Trigonal InAl5PAs5 from first principles

The starting structure is that of AlAs (P6_3mc), with 1/6 of the Al replaced by In and 1/6 of the As replaced by P in one ordered arrangement.

Method
We optimised the atoms and lattice with plane-wave r2SCAN in VASP, keeping the symmetry. We then ran the hybrid HSE06 (VASP) on the result. For comparison we relaxed it with PBEsol (VASP).

Computing times, on virtual CPUs of a shared Intel Xeon server
Method | k-points | One run
r2SCAN (VASP) | 7×7×1 | not given
r2SCAN (GPAW) | 7×7×1 | 5.2 min on 2 CPUs
PBEsol (VASP) | 7×7×1 | not given
r2SCAN+D3(BJ) (VASP) | 7×7×1 | not given
rMGGAC (VASP) | 7×7×1 | not given
M05-2X (VASP) | 4×4×1 | not given
HSE06 (VASP) | 4×4×1 | not given
One run is the wall time to compute the 12-atom cell from scratch, at fixed geometry with those k-points, plus any analysis of its bands, orbitals and charges, which differs between methods. Semilocal runs correct the energies, forces and stresses of HSE06 (VASP) for a coarse k-mesh, and a single run's time leaves them out.

The formation energy's elemental references include orthorhombic P. The HSE06 k-mesh is coarse, which can put its gap about 0.1 eV off.

Structure
The crystal is trigonal (P3m1). Its primitive cell in POSCAR format:
InAl5PAs5
1.0
4.026 0 0
-2.013 3.4866 0
0 0 19.9318
Al P As In
5 1 5 1
Direct
0.6667 0.3333 0.9996
0 0 0.1645
0.6667 0.3333 0.3291
0.6667 0.3333 0.6696
0 0 0.8347
0 0 0.6338
0.6667 0.3333 0.1233
0 0 0.2883
0.6667 0.3333 0.4518
0.6667 0.3333 0.7935
0 0 0.9584
0 0 0.5054

Properties
Property | r2SCAN | HSE06 | PBEsol
Band gap (eV) | 1.41 | 1.74 | 0.99
Formation energy (eV/atom) | −0.575 | n/a | −0.385
Volume per atom (Å³) | 23.32 | n/a | 23.30
Harmonic-mean electron mass (m_e) | 0.428 | 0.425 | 0.409
Harmonic-mean hole mass (m_e) | 0.31 | 0.31 | 0.27

In r2SCAN the gap is indirect; the valence edge is mainly As p. M05-2X typically makes a semiconductor's gap 2.1 eV too wide. The hybrid M05-2X in the program VASP disagrees on the band gap, giving 3.81 eV.

Stability
At 0 K, the machine-learned potential SevenNet-0 finds no imaginary vibration in a supercell of 48 atoms.